Relaxed structures: Sr2RuO4

In Sr2RuO4, one Ru atom in 5 was replaced by Sc or Rh. All runs used one cell of 35 atoms, in which the atoms and the lattice relaxed.

Sc substituting for Ru in Sr2RuO4 (I4/mmm), 1 in 5, relaxed in r2SCAN:
{"group": "I4/m", "cell": {"a": 8.667, "c": 12.804}, "sites": [["O", "4c", 0, 0.5, 0], ["O", "4e", 0, 0, 0.1667], ["O", "8h", 0.1019, 0.7912, 0], ["O", "8h", 0.1064, 0.8047, 0.5], ["O", "16i", 0.0969, 0.3017, 0.3389], ["Ru", "8h", 0.093, 0.3006, 0.5], ["Sc", "2a", 0, 0, 0], ["Sr", "4e", 0, 0, 0.3535], ["Sr", "16i", 0.0995, 0.2967, 0.1476]]}

Sc substituting for Ru in Sr2RuO4 (I4/mmm), 1 in 5, relaxed in PBEsol:
{"group": "I4/m", "cell": {"a": 8.623, "c": 12.692}, "sites": [["O", "4c", 0, 0.5, 0], ["O", "4e", 0, 0, 0.1673], ["O", "8h", 0.102, 0.7913, 0], ["O", "8h", 0.1062, 0.8046, 0.5], ["O", "16i", 0.0972, 0.3018, 0.3384], ["Ru", "8h", 0.0929, 0.3004, 0.5], ["Sc", "2a", 0, 0, 0], ["Sr", "4e", 0, 0, 0.3536], ["Sr", "16i", 0.0993, 0.2967, 0.1477]]}

Sc substituting for Ru in Sr2RuO4 (I4/mmm), 1 in 5, relaxed in HSE06:
{"group": "I4/m", "cell": {"a": 8.602, "c": 12.873}, "sites": [["O", "4c", 0, 0.5, 0], ["O", "4e", 0, 0, 0.1678], ["O", "8h", 0.0959, 0.7888, 0], ["O", "8h", 0.1123, 0.8062, 0.5], ["O", "16i", 0.096, 0.3018, 0.3396], ["Ru", "8h", 0.091, 0.3053, 0.5], ["Sc", "2a", 0, 0, 0], ["Sr", "4e", 0, 0, 0.3542], ["Sr", "16i", 0.1019, 0.2934, 0.1498]]}

Rh substituting for Ru in Sr2RuO4 (I4/mmm), 1 in 5, spin-polarized, relaxed in r2SCAN:
{"group": "I4/m", "cell": {"a": 8.725, "c": 12.633}, "sites": [["O", "4c", 0, 0.5, 0], ["O", "4e", 0, 0, 0.164], ["O", "8h", 0.098, 0.7952, 0], ["O", "8h", 0.0999, 0.7991, 0.5], ["O", "16i", 0.0999, 0.2978, 0.339], ["Rh", "2a", 0, 0, 0], ["Ru", "8h", 0.0992, 0.3005, 0.5], ["Sr", "4e", 0, 0, 0.3542], ["Sr", "16i", 0.099, 0.2961, 0.1452]]}

Rh substituting for Ru in Sr2RuO4 (I4/mmm), 1 in 5, spin-polarized, relaxed in PBEsol (doubtful):
{"group": "I4/m", "cell": {"a": 8.588, "c": 12.633}, "sites": [["O", "4c", 0, 0.5, 0], ["O", "4e", 0, 0, 0.1629], ["O", "8h", 0.1017, 0.8026, 0.5], ["O", "8h", 0.1051, 0.7994, 0], ["O", "16i", 0.0981, 0.2999, 0.3376], ["Rh", "2a", 0, 0, 0], ["Ru", "8h", 0.0963, 0.2993, 0.5], ["Sr", "4e", 0, 0, 0.3519], ["Sr", "16i", 0.0982, 0.2974, 0.1464]]}

Rh substituting for Ru in Sr2RuO4 (I4/mmm), 1 in 5, spin-polarized, relaxed in HSE06:
{"group": "I4/m", "cell": {"a": 8.691, "c": 12.608}, "sites": [["O", "4c", 0, 0.5, 0], ["O", "4e", 0, 0, 0.1637], ["O", "8h", 0.0968, 0.7929, 0], ["O", "8h", 0.1006, 0.7989, 0.5], ["O", "16i", 0.0996, 0.2971, 0.3399], ["Rh", "2a", 0, 0, 0], ["Ru", "8h", 0.0981, 0.3011, 0.5], ["Sr", "4e", 0, 0, 0.354], ["Sr", "16i", 0.0993, 0.2947, 0.1455]]}

Rh substituting for Ru in Sr2RuO4 (I4/mmm), 1 in 5, spin-polarized, relaxed in HISS:
{"group": "I4/m", "cell": {"a": 8.655, "c": 12.574}, "sites": [["O", "4c", 0, 0.5, 0], ["O", "4e", 0, 0, 0.1633], ["O", "8h", 0.0976, 0.7925, 0], ["O", "8h", 0.101, 0.7989, 0.5], ["O", "16i", 0.0993, 0.2972, 0.3405], ["Rh", "2a", 0, 0, 0], ["Ru", "8h", 0.0975, 0.3014, 0.5], ["Sr", "4e", 0, 0, 0.354], ["Sr", "16i", 0.0994, 0.2941, 0.1458]]}
